Relaxed structures: Si4Sn3Ge

One point defect at a time was put into Si4Sn3Ge: Si vacancy; Ge-on-Sn antisite; Sn interstitial. The perfect cell has 32 atoms. Its lattice was held, and the atoms relaxed.

A neutral Si vacancy in Si4Sn3Ge (P-43m), 32-atom cell, relaxed in r2SCAN (VASP):
{"group": "R3m", "cell": {"a": 16.684, "c": 10.217}, "sites": [["Ge", "3a", 0, 0, 0.5096], ["Ge", "9b", 0.0003, 0.5001, 0.4988], ["Si", "9b", 0.0788, 0.1576, 0.4199], ["Si", "9b", 0.167, 0.3341, 0.0732], ["Si", "9b", 0.1723, 0.0862, 0.0852], ["Si", "18c", 0.0067, 0.2483, 0.7541], ["Sn", "9b", 0.0835, 0.167, 0.1661], ["Sn", "9b", 0.1468, 0.0734, 0.8319], ["Sn", "18c", 0.0029, 0.2513, 0.5]]}

A neutral Si vacancy in Si4Sn3Ge (P-43m), 32-atom cell, relaxed in PBEsol (GPAW):
{"group": "R3m", "cell": {"a": 16.645, "c": 10.193}, "sites": [["Ge", "3a", 0, 0, 0.5196], ["Ge", "9b", 0.0003, 0.5001, 0.4983], ["Si", "9b", 0.0783, 0.1567, 0.4211], ["Si", "9b", 0.167, 0.334, 0.0738], ["Si", "9b", 0.1721, 0.086, 0.0827], ["Si", "18c", 0.006, 0.2471, 0.7545], ["Sn", "9b", 0.0832, 0.1663, 0.1664], ["Sn", "9b", 0.1418, 0.0709, 0.8285], ["Sn", "18c", 0.0033, 0.2516, 0.5001]]}

A neutral Sn interstitial in Si4Sn3Ge (P-43m), 32-atom cell, relaxed in r2SCAN (VASP):
{"group": "R3m", "cell": {"a": 16.684, "c": 10.217}, "sites": [["Ge", "3a", 0, 0, 0.0382], ["Ge", "9b", 0.1679, 0.3357, 0.3414], ["Si", "3a", 0, 0, 0.4947], ["Si", "9b", 0.0019, 0.501, 0.7712], ["Si", "9b", 0.0874, 0.1747, 0.4161], ["Si", "9b", 0.1625, 0.0812, 0.09], ["Si", "18c", 0.0846, 0.4112, 0.4204], ["Sn", "3a", 0, 0, 0.7806], ["Sn", "9b", 0.0886, 0.1772, 0.6694], ["Sn", "9b", 0.172, 0.086, 0.3397], ["Sn", "18c", 0.0015, 0.2503, 0.0068]]}

A neutral Sn interstitial in Si4Sn3Ge (P-43m), 32-atom cell, relaxed in PBEsol (GPAW):
{"group": "R3m", "cell": {"a": 16.645, "c": 10.193}, "sites": [["Ge", "3a", 0, 0, 0.043], ["Ge", "9b", 0.168, 0.3359, 0.3409], ["Si", "3a", 0, 0, 0.5021], ["Si", "9b", 0.0021, 0.5011, 0.7705], ["Si", "9b", 0.0875, 0.175, 0.415], ["Si", "9b", 0.1637, 0.0819, 0.0899], ["Si", "18c", 0.0846, 0.4115, 0.4198], ["Sn", "3a", 0, 0, 0.7856], ["Sn", "9b", 0.0881, 0.1762, 0.6687], ["Sn", "9b", 0.1719, 0.0859, 0.34], ["Sn", "18c", 0.0016, 0.2505, 0.0059]]}
